Crystal record: Ga4P3F3 (C2)

Ga4P3F3 was derived from Ga4N3F3 (C2; itself made from Ga2O3 by substitution) by replacing N by P.

How was it computed?
The geometry is from PBE (VASP, 520 eV cutoff) under symmetry constraints. Single-point runs followed with the hybrid HSE06@PBE (GPAW) and TASK (GPAW). Values from the machine-learned potential PET-MAD-S 1.6 follow a separate relaxation.

Computing times, on virtual CPUs of a shared server
Method | k-points | One run
PBE (VASP) | 6×6×6 | not given
TASK (GPAW) | 6×6×6 | 4.6 min on 6 CPUs
HSE06@PBE (GPAW) | 4×4×3 | 4.6 min on 4 CPUs
PET-MAD-S 1.6 | n/a | under 1 s on 1 CPU
One run is the wall time to compute the 10-atom cell from scratch, at fixed geometry with those k-points, plus any analysis of its bands, orbitals and charges, which differs between methods.

The formation energy's elemental references include orthorhombic P. In PBE, the valence edge lies off the points of symmetry and was only roughly located, which at times puts the hole mass 10% or more off.

What does the calculation predict?
Property | Method and value
Band gap (eV) | PBE gives 0.72, HSE06@PBE gives 1.44, TASK gives 1.87
Formation energy (eV/atom) | PBE gives −1.045, PET-MAD-S 1.6 gives −1.173
Volume per atom (Å³) | PBE gives 17.67, PET-MAD-S 1.6 gives 16.96
Bulk modulus (GPa) | PET-MAD-S 1.6 gives 56
Harmonic-mean electron mass (m_e) | PBE gives 0.128
Harmonic-mean hole mass (m_e) | PBE gives 0.35

In PBE the gap is nearly direct; the valence edge is mainly P p; the conduction edge is mainly Ga s and P s.

What is known of its stability?
At 0 K, PET-MAD-S 1.6 finds no imaginary vibration in a supercell of 80 atoms.

Where are the atoms?
The crystal is monoclinic (C2). Its primitive cell in extended XYZ format, in Å:
10
Lattice="5.5554 -2.9095 0.5691 5.5554 2.9095 0.5691 -3.1488 0 5.1441" pbc="T T T"
P 5.555 -2.842 0.569
P 2.368 -0.56 2.973
P 5.594 -0.56 3.31
F 7.136 0.265 0.945
F 0.826 0.265 5.337
F 3.981 2.374 3.141
Ga 5.859 1.671 2.575
Ga 2.103 1.671 3.708
Ga 4.123 -1.142 1.465
Ga 3.839 -1.142 4.817